Orthorhombic KSrCoO3 from first principles

The starting structure is that of KBaFeO3 (Cmce), with Fe replaced by Co, and Ba replaced by Sr.

VASP relaxed the atoms and the lattice in PBE+U, with PBE PAW potentials (O, K_sv, Co, Sr_sv), a 520 eV cutoff, Gaussian smearing of 0.05 eV, U = 3.32 eV on Co d and 5×5×2 k-points along the computed cell's own vectors. r2SCAN was run once at that geometry, with no U, from the same starting spins. The spins are collinear and spin–orbit coupling is left out, so no moment has an orbital part. An atom's moment is the part within a sphere round it, so the atoms' moments needn't add up to the cell's. In a test, such moments on V to Ni lay typically 0.2 to 0.4 μB from measured ordered moments. In a test, a search of spin orders like the one below ended with antiparallel spins for three in four known antiferromagnets, and with parallel ones for seven in eight ferromagnets.

Computing times, on virtual CPUs of a shared Intel Xeon server
Method | k-points | Work | Runs | Total CPU time
PBE+U (VASP) | 5×5×2 | 1 cell of 24 atoms, relaxed | 20 | 16 h
r2SCAN (VASP) | 5×5×2 | 1 cell of 24 atoms, fixed geometry | 1 | 2 h
A total includes any relaxation, mostly from another method's geometry, and further runs for band edges, spin states, other properties or references, whose cells and meshes can differ.

The PBE+U formation energy is against the pure elements, each relaxed by the same method but with no U on Co. It includes the fitted corrections of Wang et al. (2021) that the Materials Project uses: −0.687 eV for each O and −1.638 eV for each Co. In a test on known compounds, such values lay typically 0.05 eV per atom from measured enthalpies, and over 0.18 in one case of ten. It doesn't show whether the crystal is stable against other compounds.

Net spin moment of the 24-atom cell: PBE+U gives 0.00 μB, r2SCAN gives 0.00 μB
Formation energy: PBE+U gives −2.079 eV/atom
Volume: PBE+U gives 16.34 Å³ per atom

In PBE+U the state given has antiparallel spins that cancel, and a gap at the computed k-points. Its spins started with sizes of 4 μB on Co. The crystal was first relaxed from a start with parallel spins, and two other patterns of signs were then tried at that geometry. The lower lay 138 meV per atom of Co below the first state, so it was relaxed in its turn and is the one given. The first had parallel spins, with a net moment of 16.00 μB for this cell. An order that wasn't tried may lie lower. The relaxation kept the symmetry of the atoms and their starting spins. Any distortions of under 0.02 Å were then averaged out.

The crystal is orthorhombic (Cmce). Its 24-atom cell in JSON:
{"lattice_angstrom": [[2.8448, -5.6313, 0.0], [2.8448, 5.6313, 0.0], [0.0, 0.0, 12.2362]], "species": ["O", "O", "O", "O", "O", "O", "O", "O", "O", "O", "O", "O", "K", "K", "K", "K", "Co", "Co", "Co", "Co", "Sr", "Sr", "Sr", "Sr"], "fractional": [[0.4705, 0.0295, 0.25], [0.0295, 0.4705, 0.75], [0.5295, 0.9705, 0.75], [0.9705, 0.5295, 0.25], [0.9292, 0.0708, 0.3764], [0.0708, 0.9292, 0.6236], [0.5708, 0.4292, 0.8764], [0.1712, 0.8288, 0.0403], [0.6712, 0.3288, 0.4597], [0.3288, 0.6712, 0.5403], [0.8288, 0.1712, 0.9597], [0.4292, 0.5708, 0.1236], [0.9573, 0.0427, 0.1463], [0.0427, 0.9573, 0.8537], [0.5427, 0.4573, 0.6463], [0.4573, 0.5427, 0.3537], [0.7284, 0.2716, 0.845], [0.2284, 0.7716, 0.655], [0.2716, 0.7284, 0.155], [0.7716, 0.2284, 0.345], [0.1458, 0.8542, 0.4133], [0.3542, 0.6458, 0.9133], [0.6458, 0.3542, 0.0867], [0.8542, 0.1458, 0.5867]]}

Spin moments in μB, in the same order of atoms:
PBE+U: 0.00 0.00 0.00 0.00 0.23 −0.23 0.23 −0.26 0.26 −0.26 0.26 −0.23 0.00 0.00 0.00 0.00 2.87 −2.87 −2.87 2.87 0.01 0.01 −0.01 −0.01
r2SCAN: 0.00 0.00 0.00 0.00 0.26 −0.26 0.26 −0.29 0.29 −0.29 0.29 −0.26 0.00 0.00 0.00 0.00 2.80 −2.80 −2.80 2.80 0.01 0.01 −0.01 −0.01